Relaxed structures: Yb2MnSe4

In Yb2MnSe4, one Mn atom in 4 was replaced by Cr or Bi. All runs used one cell of 28 atoms, in which the atoms and the lattice relaxed.

Yb2MnSe4 (I41/amd), spin-polarized, relaxed in PBEsol (our DFT code):
{"group": "I4_1/amd", "origin": 2, "cell": {"a": 7.958, "c": 11.264}, "sites": [["Mn", "4a", 0, 0.25, 0.875], ["Se", "16h", 0, 0.0002, 0.7499], ["Yb", "8d", 0, 0, 0.5]]}

Cr substituting for Mn in Yb2MnSe4 (I41/amd), 1 in 4, spin-polarized, relaxed in PBEsol (our DFT code):
{"group": "P-4m2", "cell": {"a": 7.947, "c": 11.27}, "sites": [["Cr", "1a", 0, 0, 0], ["Mn", "1c", 0.5, 0.5, 0.5], ["Mn", "2g", 0, 0.5, 0.7492], ["Se", "4j", 0, 0.2411, 0.1202], ["Se", "4j", 0, 0.2505, 0.6239], ["Se", "4k", 0.2488, 0.5, 0.3721], ["Se", "4k", 0.2502, 0.5, 0.8748], ["Yb", "4j", 0, 0.2494, 0.375], ["Yb", "4k", 0.2517, 0.5, 0.1237]]}

Cr substituting for Mn in Yb2MnSe4 (I41/amd), 1 in 4, spin-polarized, relaxed in r2SCAN (VASP) (doubtful):
{"group": "P-4m2", "cell": {"a": 8.143, "c": 11.217}, "sites": [["Cr", "1a", 0, 0, 0], ["Mn", "1c", 0.5, 0.5, 0.5], ["Mn", "2g", 0, 0.5, 0.7509], ["Se", "4j", 0, 0.2383, 0.6233], ["Se", "4j", 0, 0.2642, 0.1226], ["Se", "4k", 0.2373, 0.5, 0.3736], ["Se", "4k", 0.2626, 0.5, 0.8756], ["Yb", "4j", 0, 0.2492, 0.3733], ["Yb", "4k", 0.25, 0.5, 0.1244]]}

Bi substituting for Mn in Yb2MnSe4 (I41/amd), 1 in 4, spin-polarized, relaxed in PBEsol (our DFT code):
{"group": "P-4m2", "cell": {"a": 8.088, "c": 11.337}, "sites": [["Bi", "1a", 0, 0, 0], ["Mn", "1c", 0.5, 0.5, 0.5], ["Mn", "2g", 0, 0.5, 0.7491], ["Se", "4j", 0, 0.2433, 0.6316], ["Se", "4j", 0, 0.2768, 0.1382], ["Se", "4k", 0.2449, 0.5, 0.8796], ["Se", "4k", 0.249, 0.5, 0.3802], ["Yb", "4j", 0, 0.253, 0.3838], ["Yb", "4k", 0.263, 0.5, 0.1306]]}

Bi substituting for Mn in Yb2MnSe4 (I41/amd), 1 in 4, spin-polarized, relaxed in r2SCAN (VASP) (doubtful):
{"group": "P-4m2", "cell": {"a": 8.178, "c": 11.486}, "sites": [["Bi", "1a", 0, 0, 0], ["Mn", "1c", 0.5, 0.5, 0.5], ["Mn", "2g", 0, 0.5, 0.7491], ["Se", "4j", 0, 0.236, 0.6249], ["Se", "4j", 0, 0.2813, 0.1407], ["Se", "4k", 0.2416, 0.5, 0.3759], ["Se", "4k", 0.256, 0.5, 0.8823], ["Yb", "4j", 0, 0.2545, 0.3816], ["Yb", "4k", 0.2583, 0.5, 0.1315]]}
